Crystal record: ZrNbSn2Sb2 (P4mm)

This crystal was built from ZrNbGe2Sb2 (P4mm) by replacing Ge by Sn.

How was it computed?
The geometry is from r2SCAN (our DFT code, 500 eV cutoff) under symmetry constraints. Values from the hybrid HSE06 (our DFT code), PBEsol (our DFT code) and the machine-learned potential PET-OMat-S follow a separate relaxation.

Computing times, on virtual CPUs of a shared AMD EPYC server
Method | k-points | One run
r2SCAN (our DFT code) | 11×11×5 | 83 s on 1 CPU
PBEsol (our DFT code) | 11×11×5 | 48 s on 1 CPU
MS-PBEl (VASP) | 11×11×5 | not given
r2SCAN+SOC (our DFT code) | 11×11×5 | 1.9 min on 2 CPUs
HSE12 (our DFT code) | 9×9×4 | 92 s on 6 CPUs
HSE06 (our DFT code) | 9×9×4 | 83 s on 6 CPUs
PET-OMat-S | n/a | under 1 s on 1 CPU
One run is the wall time to compute the 6-atom cell from scratch, at fixed geometry with those k-points, plus any analysis of its bands, orbitals and charges, which differs between methods.

HSE06 tends to make a metal's bands too wide and its moments too large, so a GGA is often nearer to measurement. The density of states is a broadened average over interpolated bands, and can be 20% or more from the value at the Fermi level itself.

Where are the atoms?
The crystal is tetragonal (P4mm). Its primitive cell in POSCAR format:
ZrNbSn2Sb2
1.0
-3.9902 0 0
0 -3.9902 0
0 0 8.6532
Sn Zr Nb Sb
2 1 1 2
Direct
0.5 0 0.2547
0 0.5 0.2547
0 0 0.9826
0.5 0.5 0.5101
0 0 0.6325
0.5 0.5 0.8541

What does the calculation predict?
Property | r2SCAN | HSE06 | PBEsol | PET-OMat-S
Formation energy (eV/atom) | −0.351 | −0.391 | −0.381 | −0.304
Volume per atom (Å³) | 22.96 | 22.56 | 22.30 | 23.22
Bulk modulus (GPa) | n/a | 108 | 107 | 94
Density of states at E_F (states/eV per atom) | 0.30 | 0.25 | 0.32 | n/a
Shear modulus (GPa) | n/a | 71 | 69 | 56
Debye temperature from elasticity (K) | n/a | 343 | 339 | 308
Highest phonon at Γ (cm⁻¹) | 218 | 227 | 223 | 208

It has no band gap in r2SCAN, and the states at the Fermi level are mainly Nb d and Zr d. It has none in HSE12 or HSE06 either.

What is known of its stability?
At 0 K, r2SCAN finds no imaginary vibration at the zone centre.